Co6PtPd (P4/mmm)

This crystal was built from Fe6PtNi (P4/mmm; itself made from PtCu3 by substitution) by replacing Fe by Co, then replacing Ni by Pd.

How was it computed?
VASP relaxed the cell in PBEsol, with PBE PAW potentials (Co, Pd, Pt), a 500 eV cutoff, Gaussian smearing of 0.1 eV. That geometry also served for MS2 (VASP). A copy was also relaxed with the machine-learned potential SevenNet-0.

Computing times, on virtual CPUs of a shared server
Method | k-points | One run
PBEsol (VASP) | 11×11×5 | 2.3 min on 4 CPUs
MS2 (VASP) | 11×11×5 | 11 min on 8 CPUs
SevenNet-0 | n/a | under 1 s on 1 CPU
One run is the wall time to compute the 8-atom cell from scratch, at fixed geometry with those k-points, plus any analysis of its bands, orbitals and charges, which differs between methods.

The density of states is a broadened average over interpolated bands, and can be 20% or more from the value at the Fermi level itself. Bulk Co6PtPd was computed with parallel spins. At its relaxed geometry under PBEsol, the lower of two antiparallel starts ends about 60 meV per magnetic atom higher, and no other order was tried.

What does the calculation predict?
Spin moment per atom (μB): PBEsol gives 1.38, MS2 gives 1.44
Volume per atom (Å³): PBEsol gives 11.64, SevenNet-0 gives 12.11
Bulk modulus (GPa): SevenNet-0 gives 157
Density of states at E_F (states/eV per atom): PBEsol gives 1.16, MS2 gives 0.80

It has no band gap in PBEsol, and the states at the Fermi level are mainly Co d.

What is known of its stability?
At 0 K, SevenNet-0 finds no imaginary vibration in a supercell of 32 atoms.

Where are the atoms?
Tetragonal, P4/mmm (No. 123), with a = 3.599 Å, c = 7.189 Å
Co 1c (1/2, 1/2, 0), 4i (0, 1/2, 0.251), 1d (1/2, 1/2, 1/2)
Pd 1b (0, 0, 1/2)
Pt 1a (0, 0, 0)